Relaxed structures: CdCo2F6

Films of CdCo2F6 with (10-10) faces were cut to different thicknesses. Each has the bulk's composition, and bare surfaces. Indices refer to the conventional cell of the ordered crystal (P-31m). The in-plane lattice was held at the bulk's, and all atoms relaxed.

CdCo2F6 (P-31m), spin-polarized, relaxed in PBEsol:
{"group": "P-31m", "cell": {"a": 5.173, "c": 4.89}, "sites": [["Cd", "1a", 0, 0, 0], ["Co", "2d", "1/3", "2/3", 0.5], ["F", "6k", 0, 0.3489, 0.2716]]}

The (10-10) surface of CdCo2F6 (P-31m), 4.5 Å film, spin-polarized, relaxed in HSE06:
9
Lattice="5.33 0 0 0 4.748 0 0 0 16.1265" pbc="T T F"
F 1.382 1.098 6.448
F 3.948 3.65 6.448
Co 0 2.374 6.589
Cd 2.665 0 8.063
F 4.315 1.453 8.063
F 1.015 3.295 8.063
Co 0 2.374 9.537
F 1.382 1.098 9.678
F 3.948 3.65 9.678

The (10-10) surface of CdCo2F6 (P-31m), 4.5 Å film, spin-polarized, relaxed in PBEsol:
9
Lattice="5.173 0 0 0 4.89 0 0 0 16.1265" pbc="T T F"
F 1.343 1.166 6.476
F 3.83 3.724 6.476
Co 0 2.445 6.608
Cd 2.586 0 8.063
F 4.196 1.489 8.063
F 0.977 3.401 8.063
Co 0 2.445 9.519
F 1.343 1.166 9.651
F 3.83 3.724 9.651

The (10-10) surface of CdCo2F6 (P-31m), 4.5 Å film, spin-polarized, relaxed in r2SCAN:
9
Lattice="5.2986 0 0 0 4.7061 0 0 0 16.1265" pbc="T T F"
F 1.377 1.085 6.457
F 3.922 3.621 6.457
Co 0 2.353 6.585
Cd 2.649 0 8.063
F 4.301 1.439 8.063
F 0.997 3.267 8.063
Co 0 2.353 9.542
F 1.377 1.085 9.67
F 3.922 3.621 9.67

The (10-10) surface of CdCo2F6 (P-31m), 9.0 Å film, spin-polarized, relaxed in HSE06:
18
Lattice="5.33 0 0 0 4.748 0 0 0 20.6064" pbc="T T F"
F 1.439 1.177 6.349
F 3.891 3.571 6.349
Co 0 2.374 6.646
Cd 2.665 0 7.851
F 4.45 1.306 8.06
F 0.88 3.442 8.06
F 1.731 1.295 9.553
Co 0 2.374 9.61
F 3.599 3.453 9.553
Co 2.665 2.374 10.997
F 4.396 1.295 11.053
F 0.934 3.453 11.053
F 1.785 1.306 12.546
F 3.545 3.442 12.546
Cd 0 0 12.755
Co 2.665 2.374 13.96
F 4.104 1.177 14.257
F 1.226 3.571 14.257

The (10-10) surface of CdCo2F6 (P-31m), 9.0 Å film, spin-polarized, relaxed in PBEsol:
18
Lattice="5.173 0 0 0 4.89 0 0 0 20.6064" pbc="T T F"
F 1.4 1.249 6.446
F 3.773 3.641 6.446
Co 0 2.445 6.784
Cd 2.586 0 7.895
F 4.313 1.34 8.158
F 0.86 3.55 8.158
F 1.659 1.302 9.572
F 3.514 3.588 9.572
Co 0 2.445 9.671
Co 2.586 2.445 10.936
F 4.246 1.302 11.035
F 0.927 3.588 11.035
F 1.727 1.34 12.449
F 3.446 3.55 12.449
Cd 0 0 12.712
Co 2.586 2.445 13.822
F 3.987 1.249 14.16
F 1.186 3.641 14.16

The (10-10) surface of CdCo2F6 (P-31m), 9.0 Å film, spin-polarized, relaxed in r2SCAN:
18
Lattice="5.2986 0 0 0 4.7061 0 0 0 20.6064" pbc="T T F"
F 1.442 1.179 6.379
F 3.856 3.527 6.379
Co 0 2.353 6.675
Cd 2.649 0 7.871
F 4.44 1.273 8.088
F 0.858 3.433 8.088
F 1.723 1.273 9.557
Co 0 2.353 9.616
F 3.576 3.433 9.557
F 4.372 1.273 11.049
Co 2.649 2.353 10.991
F 0.926 3.433 11.049
F 1.791 1.273 12.518
F 3.508 3.433 12.518
Cd 0 0 12.735
Co 2.649 2.353 13.931
F 4.092 1.179 14.227
F 1.207 3.527 14.227

The (10-10) surface of CdCo2F6 (P-31m), 13.4 Å film, spin-polarized, relaxed in HSE06:
27
Lattice="5.33 0 0 0 4.748 0 0 0 25.0863" pbc="T T F"
F 1.442 1.176 6.287
F 3.888 3.572 6.287
Co 0 2.374 6.561
Cd 2.665 0 7.803
F 4.45 1.304 7.977
F 0.88 3.444 7.977
F 1.735 1.299 9.507
Co 0 2.374 9.513
F 3.595 3.448 9.507
F 4.401 1.299 10.956
Co 2.665 2.374 10.99
F 0.929 3.449 10.956
Cd 0 0 12.543
F 1.845 1.312 12.543
F 3.485 3.436 12.543
F 4.401 1.299 14.13
Co 2.665 2.374 14.096
F 0.929 3.449 14.13
F 1.735 1.299 15.579
Co 0 2.374 15.573
F 3.595 3.448 15.579
F 4.45 1.304 17.11
F 0.88 3.444 17.11
Cd 2.665 0 17.283
Co 0 2.374 18.525
F 1.442 1.176 18.8
F 3.888 3.572 18.8

The (10-10) surface of CdCo2F6 (P-31m), 13.4 Å film, spin-polarized, relaxed in PBEsol:
27
Lattice="5.173 0 0 0 4.89 0 0 0 25.0863" pbc="T T F"
F 1.411 1.254 6.452
F 3.762 3.636 6.452
Co 0 2.445 6.754
Cd 2.586 0 7.916
F 4.319 1.327 8.127
F 0.854 3.563 8.127
F 1.674 1.319 9.6
Co 0 2.445 9.616
F 3.499 3.571 9.6
F 4.253 1.314 10.994
Co 2.586 2.445 11.018
F 0.92 3.576 10.994
Cd 0 0 12.543
F 1.793 1.36 12.543
F 3.38 3.53 12.543
F 4.253 1.314 14.092
Co 2.586 2.445 14.069
F 0.92 3.576 14.092
F 1.674 1.319 15.487
Co 0 2.445 15.471
F 3.499 3.571 15.487
F 4.319 1.327 16.96
F 0.854 3.563 16.96
Cd 2.586 0 17.171
Co 0 2.445 18.332
F 1.411 1.254 18.634
F 3.762 3.636 18.634

The (10-10) surface of CdCo2F6 (P-31m), 17.9 Å film, spin-polarized, relaxed in HSE06:
36
Lattice="5.33 0 0 0 4.748 0 0 0 29.5662" pbc="T T F"
F 1.444 1.169 6.24
F 3.886 3.579 6.24
Co 0 2.374 6.432
Cd 2.665 0 7.773
F 4.449 1.338 7.896
F 0.881 3.41 7.896
F 1.737 1.291 9.448
Co 0 2.374 9.438
F 3.593 3.457 9.448
F 4.402 1.3 10.888
Co 2.665 2.374 10.921
F 0.928 3.448 10.888
Cd 0 0 12.487
F 1.846 1.306 12.468
F 3.484 3.442 12.468
Co 2.665 2.374 14.007
F 4.405 1.303 14.081
F 0.925 3.445 14.081
F 1.74 1.303 15.485
F 3.59 3.445 15.485
Co 0 2.374 15.559
Cd 2.665 0 17.079
F 4.511 1.306 17.098
F 0.819 3.442 17.098
Co 0 2.374 18.646
F 1.737 1.3 18.678
F 3.593 3.448 18.678
F 4.402 1.291 20.118
Co 2.665 2.374 20.129
F 0.928 3.457 20.118
F 1.784 1.338 21.67
F 3.546 3.41 21.67
Cd 0 0 21.793
Co 2.665 2.374 23.134
F 4.109 1.169 23.327
F 1.221 3.579 23.327

The (10-10) surface of CdCo2F6 (P-31m), 17.9 Å film, spin-polarized, relaxed in PBEsol:
36
Lattice="5.173 0 0 0 4.89 0 0 0 29.5662" pbc="T T F"
F 1.404 1.232 6.468
F 3.769 3.658 6.468
Co 0 2.445 6.666
Cd 2.586 0 7.952
F 4.328 1.371 8.11
F 0.845 3.519 8.11
F 1.678 1.308 9.61
Co 0 2.445 9.61
F 3.495 3.582 9.61
F 4.258 1.316 10.993
Co 2.586 2.445 11.014
F 0.915 3.574 10.993
F 1.797 1.344 12.529
F 3.375 3.546 12.529
Cd 0 0 12.556
Co 2.586 2.445 14.03
F 4.268 1.326 14.114
F 0.905 3.564 14.114
F 1.681 1.326 15.452
Co 0 2.445 15.537
F 3.492 3.564 15.452
Cd 2.586 0 17.01
F 4.384 1.344 17.038
F 0.789 3.546 17.038
F 1.672 1.316 18.573
Co 0 2.445 18.552
F 3.501 3.574 18.573
F 4.264 1.308 19.956
Co 2.586 2.445 19.956
F 0.909 3.582 19.956
F 1.742 1.371 21.456
F 3.431 3.519 21.456
Cd 0 0 21.614
Co 2.586 2.445 22.9
F 3.991 1.232 23.098
F 1.182 3.658 23.098

The (10-10) surface of CdCo2F6 (P-31m), 17.9 Å film, spin-polarized, relaxed in r2SCAN:
36
Lattice="5.2986 0 0 0 4.7061 0 0 0 29.5662" pbc="T T F"
F 1.444 1.168 6.289
F 3.854 3.538 6.289
Co 0 2.353 6.472
Cd 2.649 0 7.817
F 4.438 1.314 7.944
F 0.86 3.392 7.944
F 1.728 1.268 9.482
Co 0 2.353 9.471
F 3.571 3.438 9.482
F 4.373 1.278 10.908
Co 2.649 2.353 10.941
F 0.926 3.428 10.908
Cd 0 0 12.502
F 1.84 1.286 12.48
F 3.458 3.42 12.48
Co 2.649 2.353 14.011
F 4.377 1.282 14.091
F 0.922 3.424 14.091
F 1.727 1.282 15.476
F 3.571 3.424 15.476
Co 0 2.353 15.556
Cd 2.649 0 17.064
F 4.49 1.286 17.086
F 0.809 3.42 17.086
Co 0 2.353 18.625
F 1.724 1.278 18.658
F 3.575 3.428 18.658
F 4.377 1.268 20.084
Co 2.649 2.353 20.095
F 0.922 3.438 20.084
F 1.789 1.314 21.622
F 3.51 3.392 21.622
Cd 0 0 21.749
Co 2.649 2.353 23.094
F 4.094 1.168 23.277
F 1.205 3.538 23.277
